Crystal record: In2TeS (P21/m)

This crystal was modelled from In2TeS (Fmmm; itself made from InTe by substitution) by rearranging the S and Te atoms into a pattern of space group P21/m.

Method
Structure relaxed by LDA in the program VASP.

Computing times, on virtual CPUs of a shared server
Method | k-points | One run
LDA (VASP) | 4×3×3 | 6.5 min on 1 CPU
One run is the wall time to compute the 16-atom cell from scratch, at fixed geometry with those k-points, plus any analysis of its bands, orbitals and charges, which differs between methods.

A machine-learned potential finds that this structure, once disturbed, distorts and gains at least 11 meV per atom. Spin-orbit coupling is left out of the properties listed below, though the crystal holds Te. The formation energy's elemental references include the S8 molecule.

Structure
The crystal is monoclinic (P21/m). Its primitive cell in fractional coordinates:
a, b, c = 6.75, 7.904, 7.988 Å; α, β, γ = 89.12°, 90°, 90°
S 0.5 0.1874 0.1456
S 0 0.3126 0.3544
S 0.5 0.3266 0.6791
S 0 0.1734 0.8209
Te 0 0.6956 0.6888
Te 0.5 0.8044 0.8112
Te 0 0.8257 0.2
Te 0.5 0.6743 0.3
In 0.2649 0.0201 0.495
In 0.7649 0.4799 0.005
In 0.7351 0.0201 0.495
In 0.2351 0.4799 0.005
In 0.2501 0.015 0.9918
In 0.7501 0.485 0.5082
In 0.7499 0.015 0.9918
In 0.2499 0.485 0.5082

Stability
The machine-learned potential PET-OMat-S relaxes the crystal into a higher symmetry, or very nearly so.

Properties
Property | LDA
Band gap (eV) | 0.25
Formation energy (eV/atom) | −0.348
Volume per atom (Å³) | 26.63